Relaxed structures: CdZn2O3

In CdZn2O3, one Cd atom in 4 was replaced by Ga, In or Sn. All runs used one cell of 24 atoms, in which the atoms and the lattice relaxed.

Ga substituting for Cd in CdZn2O3 (P3m1), 1 in 4, relaxed in PBE (Quantum ESPRESSO):
{"group": "P3m1", "cell": {"a": 6.713, "c": 8.266}, "sites": [["Cd", "3d", 0.001, 0.5005, 0.6747], ["Ga", "1a", 0, 0, 0.6612], ["O", "1a", 0, 0, 0.8957], ["O", "1b", "1/3", "2/3", 0.552], ["O", "1c", "2/3", "1/3", 0.268], ["O", "3d", 0.1642, 0.3284, 0.2451], ["O", "3d", 0.2976, 0.1488, 0.5711], ["O", "3d", 0.5018, 0.0036, 0.9427], ["Zn", "1b", "1/3", "2/3", 0.3142], ["Zn", "1c", "2/3", "1/3", 0.0215], ["Zn", "3d", 0.1659, 0.3317, 0.0038], ["Zn", "3d", 0.3276, 0.1638, 0.3251]]}

In substituting for Cd in CdZn2O3 (P3m1), 1 in 4, relaxed in PBE (Quantum ESPRESSO):
{"group": "P3m1", "cell": {"a": 6.74, "c": 8.398}, "sites": [["Cd", "3d", 0.0021, 0.5011, 0.6764], ["In", "1a", 0, 0, 0.6668], ["O", "1a", 0, 0, 0.9219], ["O", "1b", "1/3", "2/3", 0.5548], ["O", "1c", "2/3", "1/3", 0.2549], ["O", "3d", 0.1657, 0.3314, 0.2476], ["O", "3d", 0.3221, 0.161, 0.5601], ["O", "3d", 0.5008, 0.0015, 0.9409], ["Zn", "1b", "1/3", "2/3", 0.3204], ["Zn", "1c", "2/3", "1/3", 0.0149], ["Zn", "3d", 0.1676, 0.3353, 0.0102], ["Zn", "3d", 0.3323, 0.1661, 0.3202]]}

Sn substituting for Cd in CdZn2O3 (P3m1), 1 in 4, relaxed in PBE (Quantum ESPRESSO):
{"group": "P3m1", "cell": {"a": 6.704, "c": 8.51}, "sites": [["Cd", "3d", 0.5002, 0.0004, 0.6771], ["O", "1a", 0, 0, 0.9447], ["O", "1b", "1/3", "2/3", 0.5582], ["O", "1c", "2/3", "1/3", 0.2492], ["O", "3d", 0.1677, 0.3355, 0.2483], ["O", "3d", 0.3195, 0.1597, 0.5538], ["O", "3d", 0.5003, 0.0006, 0.9385], ["Sn", "1a", 0, 0, 0.6692], ["Zn", "1b", "1/3", "2/3", 0.3258], ["Zn", "1c", "2/3", "1/3", 0.0129], ["Zn", "3d", 0.1672, 0.3343, 0.0126], ["Zn", "3d", 0.3317, 0.1659, 0.3163]]}
